Relaxed structures: Ba2AlTaO6

One point defect at a time was put into Ba2AlTaO6: Al vacancy; Ta vacancy. The perfect cell has 40 atoms. Its lattice was held, and the atoms relaxed.

A neutral Al vacancy in Ba2AlTaO6 (P4/mmm), 40-atom cell, spin-polarized, relaxed in PBEsol (VASP):
{"group": "I4/mmm", "cell": {"a": 8.003, "c": 16.028}, "sites": [["Al", "2a", 0, 0, 0], ["Al", "4c", 0, 0.5, 0], ["Ba", "16m", 0.2391, 0.2391, 0.3862], ["O", "4e", 0, 0, 0.1189], ["O", "4e", 0, 0, 0.3599], ["O", "8g", 0, 0.5, 0.1274], ["O", "8i", 0, 0.2473, 0], ["O", "8j", 0, 0.2775, 0.5], ["O", "16n", 0, 0.251, 0.2447], ["Ta", "4d", 0, 0.5, 0.25], ["Ta", "4e", 0, 0, 0.242]]}

A neutral Ta vacancy in Ba2AlTaO6 (P4/mmm), 40-atom cell, spin-polarized, relaxed in PBEsol (VASP):
{"group": "I4/mmm", "cell": {"a": 8.003, "c": 16.028}, "sites": [["Al", "4d", 0, 0.5, 0.25], ["Al", "4e", 0, 0, 0.2365], ["Ba", "16m", 0.2362, 0.2362, 0.3722], ["O", "4e", 0, 0, 0.1221], ["O", "4e", 0, 0, 0.3489], ["O", "8g", 0, 0.5, 0.1272], ["O", "8i", 0, 0.2482, 0], ["O", "8j", 0, 0.2617, 0.5], ["O", "16n", 0, 0.2526, 0.2437], ["Ta", "2a", 0, 0, 0], ["Ta", "4c", 0, 0.5, 0]]}
